Relaxed structures: MoW2S6

Sheets with different numbers of (001) layers were taken from layered MoW2S6, stacked as in the bulk. Indices refer to the conventional cell of the ordered crystal (Cm). On the hexagonal axes of the simpler crystal in which W and Mo aren't told apart, (001) is of the type {0001}. Each sheet stands free in vacuum, and its atoms and in-plane lattice relaxed.

MoW2S6 (Cm), relaxed in r2SCAN+D3(BJ) (VASP):
{"group": "Cm", "cell": {"a": 5.494, "b": 9.517, "c": 6.432, "beta": 106.55}, "sites": [["Mo", "2a", 0.1669, 0.5, 0.0007], ["S", "2a", 0.2486, 0, 0.7482], ["S", "2a", 0.4169, 0, 0.2531], ["S", "4b", 0.2498, 0.3329, 0.7482], ["S", "4b", 0.4181, 0.3329, 0.2531], ["W", "4b", 0.1669, 0.1667, 0.0007]]}

A sheet of MoW2S6 (Cm), 1 layer, relaxed in r2SCAN+D3(BJ) (VASP):
9
Lattice="5.4958 0 0 -2.7479 4.7595 0 0 0 16.1374" pbc="T T F"
S 3.666 0.004 6.509
S 0.918 1.583 6.509
S 3.66 3.173 6.509
W 0 0 8.068
W 2.748 1.586 8.068
Mo 0 3.173 8.068
S 3.666 0.004 9.627
S 0.918 1.583 9.627
S 3.66 3.173 9.627

A sheet of MoW2S6 (Cm), 1 layer, relaxed in PBE+D3(BJ) (VASP):
9
Lattice="5.4694 0 0 -2.7347 4.7366 0 0 0 16.1374" pbc="T T F"
S 3.647 0.001 6.496
S 0.912 1.578 6.496
S 3.645 3.158 6.496
W 0 0 8.068
W 2.735 1.579 8.068
Mo 0 3.158 8.068
S 3.647 0.001 9.641
S 0.912 1.578 9.641
S 3.645 3.158 9.641

A sheet of MoW2S6 (Cm), 2 layers, relaxed in r2SCAN+D3(BJ) (VASP):
18
Lattice="5.4949 0 0 -2.7474 4.7588 0 0 0 22.1536" pbc="T T F"
S 3.665 0.003 6.417
S 0.918 1.582 6.417
S 3.659 3.172 6.417
W 2.747 1.585 7.976
Mo 0 3.172 7.975
W 2.747 4.758 7.976
S 3.665 0.003 9.533
S 0.917 1.582 9.533
S 3.659 3.172 9.533
S 2.743 1.587 12.62
S 0.002 3.176 12.62
S -2.745 4.755 12.62
W 1.832 0 14.177
Mo -0.916 1.587 14.178
W 1.832 3.173 14.177
S 2.743 1.587 15.736
S 0.002 3.177 15.736
S -2.745 4.755 15.736

A sheet of MoW2S6 (Cm), 2 layers, relaxed in PBE+D3(BJ) (VASP):
18
Lattice="5.468 0 0 -2.734 4.7354 0 0 0 22.1536" pbc="T T F"
S 3.646 0.001 6.479
S 0.912 1.577 6.479
S 3.644 3.157 6.479
W 0 0 8.052
W 2.734 1.578 8.052
Mo 0 3.157 8.051
S 3.646 0.001 9.622
S 0.912 1.577 9.622
S 3.644 3.157 9.622
S 2.732 1.578 12.532
S 0.001 3.158 12.532
S -2.733 4.734 12.532
W 1.823 0 14.101
Mo -0.911 1.578 14.102
W 1.822 3.157 14.101
S 2.732 1.578 15.674
S 0.001 3.158 15.674
S -2.733 4.734 15.674
